Relaxed structures: SrF2

One point defect at a time was put into SrF2: F vacancy; Sr vacancy. The perfect cell has 24 atoms. Its lattice was held, and the atoms relaxed.

A neutral F vacancy in SrF2 (Fm-3m), 24-atom cell, spin-polarized, relaxed in LDA (VASP):
{"group": "F-43m", "cell": {"a": 11.353}, "sites": [["F", "4a", 0, 0, 0], ["F", "4b", 0, 0, 0.5], ["F", "4d", 0.25, 0.25, 0.75], ["F", "24f", 0, 0, 0.2505], ["F", "24g", 0.0008, 0.25, 0.25], ["Sr", "16e", 0.124, 0.124, 0.376], ["Sr", "16e", 0.1248, 0.1248, 0.8752]]}

A neutral Sr vacancy in SrF2 (Fm-3m), 24-atom cell, spin-polarized, relaxed in LDA (VASP):
{"group": "Fm-3m", "cell": {"a": 11.353}, "sites": [["F", "32f", 0.1239, 0.1239, 0.3761], ["F", "32f", 0.1326, 0.1326, 0.1326], ["Sr", "4b", 0, 0, 0.5], ["Sr", "24d", 0, 0.25, 0.25]]}
